Relaxed structures: RbZnP

In RbZnP, every Rb atom was replaced by Na, K or Cs. Each began in the structure of RbZnP, and the atoms and the lattice relaxed within its symmetry.

RbZnP (P63/mmc), relaxed in SCAN (VASP):
{"group": "P6_3/mmc", "cell": {"a": 4.067, "c": 10.835}, "sites": [["P", "2d", "1/3", "2/3", 0.75], ["Rb", "2a", 0, 0, 0], ["Zn", "2c", "1/3", "2/3", 0.25]]}

NaZnP (P63/mmc), relaxed in HSE06 (our DFT code):
{"group": "P6_3/mmc", "cell": {"a": 4.037, "c": 8.63}, "sites": [["Na", "2a", 0, 0, 0], ["P", "2d", "1/3", "2/3", 0.75], ["Zn", "2c", "1/3", "2/3", 0.25]]}

NaZnP (P63/mmc), relaxed in SCAN (VASP):
{"group": "P6_3/mmc", "cell": {"a": 3.998, "c": 8.52}, "sites": [["Na", "2a", 0, 0, 0], ["P", "2d", "1/3", "2/3", 0.75], ["Zn", "2c", "1/3", "2/3", 0.25]]}

NaZnP (P63/mmc), relaxed in LDA (CP2K):
{"group": "P6_3/mmc", "cell": {"a": 3.96, "c": 8.283}, "sites": [["Na", "2a", 0, 0, 0], ["P", "2d", "1/3", "2/3", 0.75], ["Zn", "2c", "1/3", "2/3", 0.25]]}

KZnP (P63/mmc), relaxed in SCAN (VASP):
{"group": "P6_3/mmc", "cell": {"a": 4.049, "c": 10.09}, "sites": [["K", "2a", 0, 0, 0], ["P", "2d", "1/3", "2/3", 0.75], ["Zn", "2c", "1/3", "2/3", 0.25]]}

CsZnP (P63/mmc), relaxed in HSE06 (our DFT code):
{"group": "P6_3/mmc", "cell": {"a": 4.13, "c": 11.666}, "sites": [["Cs", "2a", 0, 0, 0], ["P", "2d", "1/3", "2/3", 0.75], ["Zn", "2c", "1/3", "2/3", 0.25]]}

CsZnP (P63/mmc), relaxed in LDA (GPAW):
{"group": "P6_3/mmc", "cell": {"a": 4.015, "c": 11.302}, "sites": [["Cs", "2a", 0, 0, 0], ["P", "2d", "1/3", "2/3", 0.75], ["Zn", "2c", "1/3", "2/3", 0.25]]}

CsZnP (P63/mmc), relaxed in SCAN (VASP):
{"group": "P6_3/mmc", "cell": {"a": 4.082, "c": 11.684}, "sites": [["Cs", "2a", 0, 0, 0], ["P", "2d", "1/3", "2/3", 0.75], ["Zn", "2c", "1/3", "2/3", 0.25]]}

KZnP (P63/mmc), held on the lattice of RbZnP, relaxed in HSE06 (our DFT code):
{"group": "P6_3/mmc", "cell": {"a": 4.113, "c": 10.89}, "sites": [["K", "2a", 0, 0, 0], ["P", "2d", "1/3", "2/3", 0.75], ["Zn", "2c", "1/3", "2/3", 0.25]]}

KZnP (P63/mmc), held on the lattice of RbZnP, relaxed in PBEsol (our DFT code):
{"group": "P6_3/mmc", "cell": {"a": 4.059, "c": 10.708}, "sites": [["K", "2a", 0, 0, 0], ["P", "2d", "1/3", "2/3", 0.75], ["Zn", "2c", "1/3", "2/3", 0.25]]}

KZnP (P63/mmc), held on the lattice of RbZnP, relaxed in r2SCAN (our DFT code):
{"group": "P6_3/mmc", "cell": {"a": 4.082, "c": 10.861}, "sites": [["K", "2a", 0, 0, 0], ["P", "2d", "1/3", "2/3", 0.75], ["Zn", "2c", "1/3", "2/3", 0.25]]}

KZnP (P63/mmc), held on the lattice of RbZnP, relaxed in SCAN (VASP):
{"group": "P6_3/mmc", "cell": {"a": 4.069, "c": 10.846}, "sites": [["K", "2a", 0, 0, 0], ["P", "2d", "1/3", "2/3", 0.75], ["Zn", "2c", "1/3", "2/3", 0.25]]}

KZnP (P63/mmc), held on the lattice of RbZnP, relaxed in LDA (CP2K):
{"group": "P6_3/mmc", "cell": {"a": 4.027, "c": 10.512}, "sites": [["K", "2a", 0, 0, 0], ["P", "2d", "1/3", "2/3", 0.75], ["Zn", "2c", "1/3", "2/3", 0.25]]}
